Relaxed structures: Ba2SrAu

In Ba2SrAu, every Sr atom was replaced by Mg, Ca or La. Each began in the structure of Ba2SrAu, and the atoms and the lattice relaxed within its symmetry.

Ba2SrAu (P4/mmm), relaxed in AM05 (VASP):
{"group": "P4/mmm", "cell": {"a": 4.036, "c": 10.575}, "sites": [["Au", "1d", 0.5, 0.5, 0.5], ["Ba", "2g", 0, 0, 0.3263], ["Sr", "1c", 0.5, 0.5, 0]]}

Ba2SrAu (P4/mmm), relaxed in BEEF-vdW (VASP):
{"group": "P4/mmm", "cell": {"a": 4.15, "c": 10.723}, "sites": [["Au", "1d", 0.5, 0.5, 0.5], ["Ba", "2g", 0, 0, 0.3217], ["Sr", "1c", 0.5, 0.5, 0]]}

Ba2SrAu (P4/mmm), relaxed in r2SCAN+SOC (our DFT code):
{"group": "P4/mmm", "cell": {"a": 4.084, "c": 10.863}, "sites": [["Au", "1d", 0.5, 0.5, 0.5], ["Ba", "2g", 0, 0, 0.3289], ["Sr", "1c", 0.5, 0.5, 0]]}

Ba2SrAu (P4/mmm), relaxed in HSE06 (our DFT code):
{"group": "P4/mmm", "cell": {"a": 4.145, "c": 10.748}, "sites": [["Au", "1d", 0.5, 0.5, 0.5], ["Ba", "2g", 0, 0, 0.3258], ["Sr", "1c", 0.5, 0.5, 0]]}

Ba2SrAu (P4/mmm), relaxed in LDA (SIESTA):
{"group": "P4/mmm", "cell": {"a": 3.877, "c": 10.067}, "sites": [["Au", "1d", 0.5, 0.5, 0.5], ["Ba", "2g", 0, 0, 0.3202], ["Sr", "1c", 0.5, 0.5, 0]]}

Ba2MgAu (P4/mmm), relaxed in PBEsol (our DFT code):
{"group": "P4/mmm", "cell": {"a": 3.972, "c": 8.709}, "sites": [["Au", "1d", 0.5, 0.5, 0.5], ["Ba", "2g", 0, 0, 0.2861], ["Mg", "1c", 0.5, 0.5, 0]]}

Ba2MgAu (P4/mmm), relaxed in AM05 (VASP):
{"group": "P4/mmm", "cell": {"a": 3.987, "c": 8.76}, "sites": [["Au", "1d", 0.5, 0.5, 0.5], ["Ba", "2g", 0, 0, 0.2858], ["Mg", "1c", 0.5, 0.5, 0]]}

Ba2MgAu (P4/mmm), relaxed in BEEF-vdW (VASP):
{"group": "P4/mmm", "cell": {"a": 4.158, "c": 8.593}, "sites": [["Au", "1d", 0.5, 0.5, 0.5], ["Ba", "2g", 0, 0, 0.2735], ["Mg", "1c", 0.5, 0.5, 0]]}

Ba2MgAu (P4/mmm), relaxed in r2SCAN+SOC (our DFT code):
{"group": "P4/mmm", "cell": {"a": 4.044, "c": 8.886}, "sites": [["Au", "1d", 0.5, 0.5, 0.5], ["Ba", "2g", 0, 0, 0.2868], ["Mg", "1c", 0.5, 0.5, 0]]}

Ba2MgAu (P4/mmm), relaxed in HSE06 (our DFT code):
{"group": "P4/mmm", "cell": {"a": 4.096, "c": 8.822}, "sites": [["Au", "1d", 0.5, 0.5, 0.5], ["Ba", "2g", 0, 0, 0.2799], ["Mg", "1c", 0.5, 0.5, 0]]}

Ba2CaAu (P4/mmm), relaxed in AM05 (VASP):
{"group": "P4/mmm", "cell": {"a": 3.992, "c": 10.155}, "sites": [["Au", "1d", 0.5, 0.5, 0.5], ["Ba", "2g", 0, 0, 0.3175], ["Ca", "1c", 0.5, 0.5, 0]]}

Ba2CaAu (P4/mmm), relaxed in BEEF-vdW (VASP):
{"group": "P4/mmm", "cell": {"a": 4.104, "c": 10.307}, "sites": [["Au", "1d", 0.5, 0.5, 0.5], ["Ba", "2g", 0, 0, 0.3125], ["Ca", "1c", 0.5, 0.5, 0]]}

Ba2CaAu (P4/mmm), relaxed in HSE06 (our DFT code):
{"group": "P4/mmm", "cell": {"a": 4.104, "c": 10.272}, "sites": [["Au", "1d", 0.5, 0.5, 0.5], ["Ba", "2g", 0, 0, 0.3167], ["Ca", "1c", 0.5, 0.5, 0]]}

Ba2CaAu (P4/mmm), relaxed in LDA (SIESTA):
{"group": "P4/mmm", "cell": {"a": 3.882, "c": 9.561}, "sites": [["Au", "1d", 0.5, 0.5, 0.5], ["Ba", "2g", 0, 0, 0.311], ["Ca", "1c", 0.5, 0.5, 0]]}

Ba2LaAu (P4/mmm), relaxed in PBEsol (our DFT code):
{"group": "P4/mmm", "cell": {"a": 3.889, "c": 9.879}, "sites": [["Au", "1d", 0.5, 0.5, 0.5], ["Ba", "2g", 0, 0, 0.3086], ["La", "1c", 0.5, 0.5, 0]]}

Ba2LaAu (P4/mmm), relaxed in AM05 (VASP):
{"group": "P4/mmm", "cell": {"a": 3.906, "c": 9.998}, "sites": [["Au", "1d", 0.5, 0.5, 0.5], ["Ba", "2g", 0, 0, 0.3097], ["La", "1c", 0.5, 0.5, 0]]}

Ba2LaAu (P4/mmm), relaxed in BEEF-vdW (VASP):
{"group": "P4/mmm", "cell": {"a": 4.018, "c": 10.195}, "sites": [["Au", "1d", 0.5, 0.5, 0.5], ["Ba", "2g", 0, 0, 0.3058], ["La", "1c", 0.5, 0.5, 0]]}

Ba2LaAu (P4/mmm), relaxed in r2SCAN+SOC (our DFT code):
{"group": "P4/mmm", "cell": {"a": 3.949, "c": 10.453}, "sites": [["Au", "1d", 0.5, 0.5, 0.5], ["Ba", "2g", 0, 0, 0.3161], ["La", "1c", 0.5, 0.5, 0]]}

Ba2LaAu (P4/mmm), relaxed in HSE06 (our DFT code):
{"group": "P4/mmm", "cell": {"a": 3.992, "c": 10.421}, "sites": [["Au", "1d", 0.5, 0.5, 0.5], ["Ba", "2g", 0, 0, 0.3139], ["La", "1c", 0.5, 0.5, 0]]}

Ba2CaAu (P4/mmm), held on the lattice of Ba2SrAu, relaxed in r2SCAN (our DFT code):
{"group": "P4/mmm", "cell": {"a": 4.092, "c": 10.86}, "sites": [["Au", "1d", 0.5, 0.5, 0.5], ["Ba", "2g", 0, 0, 0.3235], ["Ca", "1c", 0.5, 0.5, 0]]}

Ba2CaAu (P4/mmm), held on the lattice of Ba2SrAu, relaxed in PBEsol (our DFT code):
{"group": "P4/mmm", "cell": {"a": 4.012, "c": 10.475}, "sites": [["Au", "1d", 0.5, 0.5, 0.5], ["Ba", "2g", 0, 0, 0.3217], ["Ca", "1c", 0.5, 0.5, 0]]}

Ba2CaAu (P4/mmm), held on the lattice of Ba2SrAu, relaxed in AM05 (VASP):
{"group": "P4/mmm", "cell": {"a": 4.036, "c": 10.574}, "sites": [["Au", "1d", 0.5, 0.5, 0.5], ["Ba", "2g", 0, 0, 0.3219], ["Ca", "1c", 0.5, 0.5, 0]]}

Ba2CaAu (P4/mmm), held on the lattice of Ba2SrAu, relaxed in BEEF-vdW (VASP):
{"group": "P4/mmm", "cell": {"a": 4.151, "c": 10.724}, "sites": [["Au", "1d", 0.5, 0.5, 0.5], ["Ba", "2g", 0, 0, 0.3164], ["Ca", "1c", 0.5, 0.5, 0]]}

Ba2CaAu (P4/mmm), held on the lattice of Ba2SrAu, relaxed in r2SCAN+SOC (our DFT code):
{"group": "P4/mmm", "cell": {"a": 4.084, "c": 10.863}, "sites": [["Au", "1d", 0.5, 0.5, 0.5], ["Ba", "2g", 0, 0, 0.3245], ["Ca", "1c", 0.5, 0.5, 0]]}

Ba2CaAu (P4/mmm), held on the lattice of Ba2SrAu, relaxed in HSE06 (our DFT code):
{"group": "P4/mmm", "cell": {"a": 4.146, "c": 10.744}, "sites": [["Au", "1d", 0.5, 0.5, 0.5], ["Ba", "2g", 0, 0, 0.3217], ["Ca", "1c", 0.5, 0.5, 0]]}
